Relaxed structures: Y3Ir

Films of Y3Ir with (010) faces were cut to different thicknesses. Each has the bulk's composition, and bare surfaces. The in-plane lattice was held at the bulk's, and all atoms relaxed.

The (010) surface of Y3Ir (Pnma), 4.6 Å film, relaxed in r2SCAN:
8
Lattice="6.4573 0 0 0 7.2432 0 0 0 16.4406" pbc="T T F"
Y 3.82 0.942 6.489
Y 5.866 4.563 6.489
Y 0.514 0.942 8.22
Ir 4.843 2.753 8.22
Y 2.715 4.563 8.22
Ir 4.843 6.374 8.22
Y 3.82 0.942 9.952
Y 5.866 4.563 9.952

The (010) surface of Y3Ir (Pnma), 4.6 Å film, relaxed in PBEsol:
8
Lattice="6.3148 0 0 0 7.1611 0 0 0 16.4406" pbc="T T F"
Y 3.723 0.931 6.494
Y 5.749 4.512 6.494
Y 0.533 0.931 8.22
Ir 4.736 2.721 8.22
Y 2.624 4.512 8.22
Ir 4.736 6.302 8.22
Y 3.723 0.931 9.946
Y 5.749 4.512 9.946

The (010) surface of Y3Ir (Pnma), 9.2 Å film, relaxed in r2SCAN:
16
Lattice="6.4573 0 0 0 7.2432 0 0 0 21.0407" pbc="T T F"
Y 4.392 1.186 6.65
Y 5.294 4.808 6.65
Y 0.964 0.285 8.033
Y 2.265 3.907 8.033
Ir 6.106 2.758 8.328
Ir 3.58 6.38 8.328
Y 4.358 1.287 10.036
Y 5.328 4.909 10.036
Y 1.13 2.335 11.004
Y 2.099 5.956 11.004
Ir 2.877 0.863 12.712
Ir 0.352 4.485 12.712
Y 4.192 3.336 13.008
Y 5.494 6.958 13.008
Y 1.164 2.435 14.391
Y 2.065 6.057 14.391

The (010) surface of Y3Ir (Pnma), 9.2 Å film, relaxed in PBEsol:
16
Lattice="6.3148 0 0 0 7.1611 0 0 0 21.0407" pbc="T T F"
Y 4.269 1.191 6.663
Y 5.204 4.772 6.663
Y 0.919 0.251 8.094
Y 2.238 3.831 8.094
Ir 5.936 2.726 8.33
Ir 3.536 6.306 8.33
Y 4.228 1.297 10.036
Y 5.244 4.877 10.036
Y 1.071 2.284 11.005
Y 2.087 5.865 11.005
Ir 2.778 0.855 12.71
Ir 0.379 4.435 12.71
Y 4.077 3.33 12.947
Y 5.395 6.911 12.947
Y 1.111 2.39 14.378
Y 2.046 5.97 14.378

The (010) surface of Y3Ir (Pnma), 13.8 Å film, relaxed in r2SCAN:
24
Lattice="6.4573 0 0 0 7.2432 0 0 0 25.6407" pbc="T T F"
Y 4.394 1.198 6.609
Y 5.292 4.819 6.609
Y 0.961 0.294 8.067
Y 2.268 3.916 8.067
Ir 6.103 2.773 8.299
Ir 3.583 6.394 8.299
Y 4.357 1.3 9.967
Y 5.329 4.921 9.967
Y 1.129 2.364 11.064
Y 2.1 5.985 11.064
Ir 2.971 0.847 12.82
Y 4.049 3.362 12.82
Ir 0.258 4.469 12.82
Y 5.637 6.984 12.82
Y 1.129 2.364 14.576
Y 2.1 5.985 14.576
Y 4.357 1.3 15.674
Y 5.329 4.921 15.674
Ir 6.103 2.773 17.341
Ir 3.583 6.394 17.341
Y 0.961 0.294 17.574
Y 2.268 3.916 17.574
Y 4.394 1.198 19.032
Y 5.292 4.819 19.032

The (010) surface of Y3Ir (Pnma), 13.8 Å film, relaxed in PBEsol:
24
Lattice="6.3148 0 0 0 7.1611 0 0 0 25.6407" pbc="T T F"
Y 4.267 1.208 6.649
Y 5.205 4.788 6.649
Y 0.921 0.264 8.146
Y 2.236 3.844 8.146
Ir 5.932 2.739 8.318
Ir 3.541 6.32 8.318
Y 4.233 1.297 10
Y 5.239 4.878 10
Y 1.083 2.315 11.077
Y 2.074 5.896 11.077
Ir 2.868 0.843 12.82
Y 3.957 3.347 12.82
Ir 0.289 4.424 12.82
Y 5.515 6.928 12.82
Y 1.083 2.315 14.564
Y 2.074 5.896 14.564
Y 4.233 1.297 15.641
Y 5.239 4.878 15.641
Ir 5.932 2.739 17.323
Ir 3.541 6.32 17.323
Y 0.921 0.264 17.495
Y 2.236 3.844 17.495
Y 4.267 1.208 18.991
Y 5.205 4.788 18.991
